Relaxed structures: W2S3Te

One point defect at a time was put into W2S3Te: S vacancy (site 2 of 3); Te vacancy; W interstitial. The perfect cell has 24 atoms. Its lattice was held, and the atoms relaxed.

A neutral S vacancy (site 2 of 3) in W2S3Te (P3m1), 24-atom cell, relaxed in PBE+D3(BJ) (VASP):
{"group": "P3m1", "cell": {"a": 6.468, "c": 12.525}, "sites": [["S", "1b", "1/3", "2/3", 0.6337], ["S", "1b", "1/3", "2/3", 0.881], ["S", "3d", 0.3326, 0.1663, 0.8807], ["S", "3d", 0.334, 0.167, 0.6336], ["S", "3d", 0.5004, 0.0008, 0.1113], ["Te", "1a", 0, 0, 0.3935], ["Te", "3d", 0.5018, 0.0037, 0.3842], ["W", "1a", 0, 0, 0.7567], ["W", "1b", "1/3", "2/3", 0.2291], ["W", "3d", 0.0001, 0.5, 0.7572], ["W", "3d", 0.3176, 0.1588, 0.2314]]}

A neutral Te vacancy in W2S3Te (P3m1), 24-atom cell, relaxed in PBE+D3(BJ) (VASP):
{"group": "P3m1", "cell": {"a": 6.468, "c": 12.525}, "sites": [["S", "1a", 0, 0, 0.1031], ["S", "1b", "1/3", "2/3", 0.6326], ["S", "1b", "1/3", "2/3", 0.8797], ["S", "3d", 0.3324, 0.1662, 0.6324], ["S", "3d", 0.3337, 0.1669, 0.8795], ["S", "3d", 0.5044, 0.0088, 0.1144], ["Te", "3d", 0.0016, 0.5008, 0.3879], ["W", "1a", 0, 0, 0.7562], ["W", "1b", "1/3", "2/3", 0.2315], ["W", "3d", 0.3116, 0.1558, 0.2327], ["W", "3d", 0.5001, 0.0001, 0.7559]]}

A neutral W interstitial in W2S3Te (P3m1), 24-atom cell, relaxed in PBE+D3(BJ) (VASP):
{"group": "P3m1", "cell": {"a": 6.468, "c": 12.525}, "sites": [["S", "1a", 0, 0, 0.1028], ["S", "1c", "2/3", "1/3", 0.6404], ["S", "1c", "2/3", "1/3", 0.8941], ["S", "3d", 0.1601, 0.3202, 0.6406], ["S", "3d", 0.1686, 0.3372, 0.8878], ["S", "3d", 0.5006, 0.0011, 0.1118], ["Te", "1a", 0, 0, 0.3953], ["Te", "3d", 0.5056, 0.0113, 0.3863], ["W", "1b", "1/3", "2/3", 0.2298], ["W", "1b", "1/3", "2/3", 0.5325], ["W", "1b", "1/3", "2/3", 0.7627], ["W", "3d", 0.3169, 0.1584, 0.2305], ["W", "3d", 0.3456, 0.1728, 0.768]]}
